Hexagonal PdCu3Ga3 from first principles

The starting structure is a calculated one from the Alexandria database (agm003543765).

VASP relaxed the cell in r2SCAN, with PBE PAW potentials (Cu, Ga_d, Pd), a 500 eV cutoff, Gaussian smearing of 0.1 eV. A copy was also relaxed with PBEsol (GPAW) and the machine-learned potential PET-OMAD-S.

Computing times, on virtual CPUs of a shared Intel Xeon server
Method | k-points | One run
r2SCAN (VASP) | 5×5×7 | not given
r2SCAN (GPAW) | 5×5×7 | 20 min on 8 CPUs
PBEsol (GPAW) | 5×5×7 | 85 s on 6 CPUs
OFR2 (VASP) | 5×5×7 | not given
PET-OMAD-S | n/a | under 1 s on 1 CPU
One run is the wall time to compute the 14-atom cell from scratch, at fixed geometry with those k-points, plus any analysis of its bands, orbitals and charges, which differs between methods.

The density of states is a broadened average over interpolated bands, and can be 20% or more from the value at the Fermi level itself.

Property | r2SCAN | PBEsol | PET-OMAD-S
Formation energy (eV/atom) | −0.219 | −0.262 | −0.252
Volume per atom (Å³) | 13.48 | 13.42 | 13.29
Bulk modulus (GPa) | n/a | n/a | 117
Density of states within 0.4 eV of E_F (states/eV per atom) | 0.26 | 0.28 | n/a

It has no band gap in r2SCAN.

At 0 K, PET-OMAD-S finds no imaginary vibration in a supercell of 28 atoms.

data_PdCu3Ga3
_symmetry_space_group_name_H-M 'P63/m'
_symmetry_Int_Tables_number 176
_cell_length_a 7.218
_cell_length_b 7.218
_cell_length_c 4.183
_cell_angle_alpha 90
_cell_angle_beta 90
_cell_angle_gamma 120
loop_
_atom_site_label
_atom_site_fract_x
_atom_site_fract_y
_atom_site_fract_z
Cu1 0.2257 0.046 0.25
Ga1 0.0852 0.6398 0.25
Pd1 0.6667 0.3333 0.25